Relaxed structures: LiF

In LiF, one F atom in 27 was replaced by H, O or Cl. All runs used one cell of 54 atoms, in which the atoms and the lattice relaxed.

LiF (Fm-3m), relaxed in r2SCAN+D3(BJ):
{"group": "Fm-3m", "cell": {"a": 3.96}, "sites": [["F", "4b", 0, 0, 0.5], ["Li", "4a", 0, 0, 0]]}

H substituting for F in LiF (Fm-3m), 1 in 27, relaxed in r2SCAN:
{"group": "Fm-3m", "cell": {"a": 11.975}, "sites": [["F", "24e", 0, 0, 0.1666], ["F", "32f", 0.1666, 0.1666, 0.1666], ["F", "48i", 0, 0.1668, 0.3332], ["H", "4b", 0, 0, 0.5], ["Li", "4a", 0, 0, 0], ["Li", "24e", 0, 0, 0.3327], ["Li", "32f", 0.1666, 0.1666, 0.3334], ["Li", "48h", 0, 0.1667, 0.1667]]}

H substituting for F in LiF (Fm-3m), 1 in 27, relaxed in PBE:
{"group": "Fm-3m", "cell": {"a": 12.203}, "sites": [["F", "24e", 0, 0, 0.1666], ["F", "32f", 0.1666, 0.1666, 0.1666], ["F", "48i", 0, 0.1666, 0.3334], ["H", "4b", 0, 0, 0.5], ["Li", "4a", 0, 0, 0], ["Li", "24e", 0, 0, 0.3328], ["Li", "32f", 0.1665, 0.1665, 0.3335], ["Li", "48h", 0, 0.1667, 0.1667]]}

H substituting for F in LiF (Fm-3m), 1 in 27, relaxed in r2SCAN+D3(BJ):
{"group": "Fm-3m", "cell": {"a": 11.881}, "sites": [["F", "24e", 0, 0, 0.1666], ["F", "32f", 0.1667, 0.1667, 0.1667], ["F", "48i", 0, 0.1667, 0.3333], ["H", "4b", 0, 0, 0.5], ["Li", "4a", 0, 0, 0], ["Li", "24e", 0, 0, 0.3329], ["Li", "32f", 0.1666, 0.1666, 0.3334], ["Li", "48h", 0, 0.1667, 0.1667]]}

O substituting for F in LiF (Fm-3m), 1 in 27, spin-polarized, relaxed in r2SCAN:
{"group": "Fm-3m", "cell": {"a": 11.991}, "sites": [["F", "24e", 0, 0, 0.1665], ["F", "32f", 0.1666, 0.1666, 0.1666], ["F", "48i", 0, 0.1673, 0.3327], ["Li", "4a", 0, 0, 0], ["Li", "24e", 0, 0, 0.3313], ["Li", "32f", 0.1666, 0.1666, 0.3334], ["Li", "48h", 0, 0.1667, 0.1667], ["O", "4b", 0, 0, 0.5]]}

O substituting for F in LiF (Fm-3m), 1 in 27, spin-polarized, relaxed in PBE:
{"group": "Fm-3m", "cell": {"a": 12.224}, "sites": [["F", "24e", 0, 0, 0.1666], ["F", "32f", 0.1667, 0.1667, 0.1667], ["F", "48i", 0, 0.1674, 0.3326], ["Li", "4a", 0, 0, 0], ["Li", "24e", 0, 0, 0.3319], ["Li", "32f", 0.1668, 0.1668, 0.3332], ["Li", "48h", 0, 0.1668, 0.1668], ["O", "4b", 0, 0, 0.5]]}

O substituting for F in LiF (Fm-3m), 1 in 27, spin-polarized, relaxed in r2SCAN+D3(BJ):
{"group": "Fm-3m", "cell": {"a": 11.899}, "sites": [["F", "24e", 0, 0, 0.1665], ["F", "32f", 0.1666, 0.1666, 0.1666], ["F", "48i", 0, 0.1673, 0.3327], ["Li", "4a", 0, 0, 0], ["Li", "24e", 0, 0, 0.3313], ["Li", "32f", 0.1666, 0.1666, 0.3334], ["Li", "48h", 0, 0.1667, 0.1667], ["O", "4b", 0, 0, 0.5]]}

Cl substituting for F in LiF (Fm-3m), 1 in 27, relaxed in r2SCAN:
{"group": "Fm-3m", "cell": {"a": 12.148}, "sites": [["Cl", "4b", 0, 0, 0.5], ["F", "24e", 0, 0, 0.1645], ["F", "32f", 0.1664, 0.1664, 0.1664], ["F", "48i", 0, 0.1702, 0.3298], ["Li", "4a", 0, 0, 0], ["Li", "24e", 0, 0, 0.3174], ["Li", "32f", 0.1668, 0.1668, 0.3332], ["Li", "48h", 0, 0.1678, 0.1678]]}

Cl substituting for F in LiF (Fm-3m), 1 in 27, relaxed in PBE:
{"group": "Fm-3m", "cell": {"a": 12.374}, "sites": [["Cl", "4b", 0, 0, 0.5], ["F", "24e", 0, 0, 0.1651], ["F", "32f", 0.1665, 0.1665, 0.1665], ["F", "48i", 0, 0.1702, 0.3298], ["Li", "4a", 0, 0, 0], ["Li", "24e", 0, 0, 0.3177], ["Li", "32f", 0.1668, 0.1668, 0.3332], ["Li", "48h", 0, 0.1681, 0.1681]]}

Cl substituting for F in LiF (Fm-3m), 1 in 27, relaxed in r2SCAN+D3(BJ):
{"group": "Fm-3m", "cell": {"a": 12.054}, "sites": [["Cl", "4b", 0, 0, 0.5], ["F", "24e", 0, 0, 0.1643], ["F", "32f", 0.1664, 0.1664, 0.1664], ["F", "48i", 0, 0.1702, 0.3298], ["Li", "4a", 0, 0, 0], ["Li", "24e", 0, 0, 0.3174], ["Li", "32f", 0.1667, 0.1667, 0.3333], ["Li", "48h", 0, 0.1677, 0.1677]]}
